Relaxed structures: Mn2CoSb

One point defect at a time was put into Mn2CoSb: Co-on-Mn antisite (next to 4 Mn and 4 Sb); Mn-on-Sb antisite. The perfect cell has 32 atoms. Its lattice was held, and the atoms relaxed.

Mn2CoSb (F-43m), spin-polarized, relaxed in LDA (our DFT code):
{"group": "F-43m", "cell": {"a": 5.838}, "sites": [["Co", "4b", 0, 0, 0.5], ["Mn", "4a", 0, 0, 0], ["Mn", "4d", 0.25, 0.25, 0.75], ["Sb", "4c", 0.25, 0.25, 0.25]]}

Mn2CoSb (F-43m), spin-polarized, relaxed in r2SCAN+rVV10 (our DFT code) (doubtful: the run may have ended in a false, metastable or unconverged electronic or spin state):
{"group": "F-43m", "cell": {"a": 6.182}, "sites": [["Co", "4b", 0, 0, 0.5], ["Mn", "4a", 0, 0, 0], ["Mn", "4d", 0.25, 0.25, 0.75], ["Sb", "4c", 0.25, 0.25, 0.25]]}

A neutral Co-on-Mn antisite (next to 4 Mn and 4 Sb) in Mn2CoSb (F-43m), 32-atom cell, spin-polarized, relaxed in PBEsol (VASP):
{"group": "F-43m", "cell": {"a": 11.802}, "sites": [["Co", "4a", 0, 0, 0], ["Co", "4c", 0.25, 0.25, 0.25], ["Co", "4d", 0.25, 0.25, 0.75], ["Co", "24f", 0, 0, 0.2497], ["Mn", "4b", 0, 0, 0.5], ["Mn", "16e", 0.1251, 0.1251, 0.6251], ["Mn", "16e", 0.1257, 0.1257, 0.1257], ["Mn", "24g", 0.0013, 0.25, 0.75], ["Sb", "16e", 0.1248, 0.1248, 0.8752], ["Sb", "16e", 0.1249, 0.1249, 0.3751]]}

A neutral Co-on-Mn antisite (next to 4 Mn and 4 Sb) in Mn2CoSb (F-43m), 32-atom cell, spin-polarized, relaxed in LDA (our DFT code):
{"group": "F-43m", "cell": {"a": 11.677}, "sites": [["Co", "4a", 0, 0, 0], ["Co", "4b", 0, 0, 0.5], ["Co", "4c", 0.25, 0.25, 0.25], ["Co", "24g", 0.0001, 0.25, 0.25], ["Mn", "4d", 0.25, 0.25, 0.75], ["Mn", "16e", 0.1242, 0.1242, 0.3758], ["Mn", "16e", 0.1248, 0.1248, 0.8752], ["Mn", "24f", 0, 0, 0.2486], ["Sb", "16e", 0.1251, 0.1251, 0.6251], ["Sb", "16e", 0.1254, 0.1254, 0.1254]]}

A neutral Co-on-Mn antisite (next to 4 Mn and 4 Sb) in Mn2CoSb (F-43m), 32-atom cell, spin-polarized, relaxed in r2SCAN+rVV10 (our DFT code) (doubtful: the run may have ended in a false, metastable or unconverged electronic or spin state):
{"group": "F-43m", "cell": {"a": 12.364}, "sites": [["Co", "4a", 0, 0, 0], ["Co", "4c", 0.25, 0.25, 0.25], ["Co", "4d", 0.25, 0.25, 0.75], ["Co", "24f", 0, 0, 0.2538], ["Mn", "4b", 0, 0, 0.5], ["Mn", "16e", 0.1186, 0.1186, 0.1186], ["Mn", "16e", 0.1243, 0.1243, 0.6243], ["Mn", "24g", 0.0006, 0.25, 0.75], ["Sb", "16e", 0.1214, 0.1214, 0.8786], ["Sb", "16e", 0.1256, 0.1256, 0.3744]]}

A neutral Mn-on-Sb antisite in Mn2CoSb (F-43m), 32-atom cell, spin-polarized, relaxed in PBEsol (VASP) (doubtful):
{"group": "F-43m", "cell": {"a": 11.802}, "sites": [["Co", "16e", 0.1192, 0.1192, 0.8808], ["Co", "16e", 0.1265, 0.1265, 0.3735], ["Mn", "4a", 0, 0, 0], ["Mn", "4c", 0.25, 0.25, 0.25], ["Mn", "4d", 0.25, 0.25, 0.75], ["Mn", "16e", 0.1157, 0.1157, 0.1157], ["Mn", "16e", 0.1247, 0.1247, 0.6247], ["Mn", "24f", 0, 0, 0.2476], ["Sb", "4b", 0, 0, 0.5], ["Sb", "24g", 0.001, 0.25, 0.75]]}

A neutral Mn-on-Sb antisite in Mn2CoSb (F-43m), 32-atom cell, spin-polarized, relaxed in LDA (our DFT code):
{"group": "F-43m", "cell": {"a": 11.677}, "sites": [["Co", "16e", 0.1203, 0.1203, 0.8797], ["Co", "16e", 0.1259, 0.1259, 0.3741], ["Mn", "4a", 0, 0, 0], ["Mn", "4c", 0.25, 0.25, 0.25], ["Mn", "4d", 0.25, 0.25, 0.75], ["Mn", "16e", 0.1132, 0.1132, 0.1132], ["Mn", "16e", 0.1248, 0.1248, 0.6248], ["Mn", "24f", 0, 0, 0.2466], ["Sb", "4b", 0, 0, 0.5], ["Sb", "24g", 0.0001, 0.25, 0.25]]}

A neutral Mn-on-Sb antisite in Mn2CoSb (F-43m), 32-atom cell, spin-polarized, relaxed in r2SCAN+rVV10 (our DFT code) (doubtful: the run may have ended in a false, metastable or unconverged electronic or spin state):
{"group": "F-43m", "cell": {"a": 12.364}, "sites": [["Co", "16e", 0.1206, 0.1206, 0.8794], ["Co", "16e", 0.1271, 0.1271, 0.3729], ["Mn", "4a", 0, 0, 0], ["Mn", "4c", 0.25, 0.25, 0.25], ["Mn", "4d", 0.25, 0.25, 0.75], ["Mn", "16e", 0.1213, 0.1213, 0.1213], ["Mn", "16e", 0.1238, 0.1238, 0.6238], ["Mn", "24f", 0, 0, 0.2481], ["Sb", "4b", 0, 0, 0.5], ["Sb", "24g", 0.002, 0.25, 0.75]]}
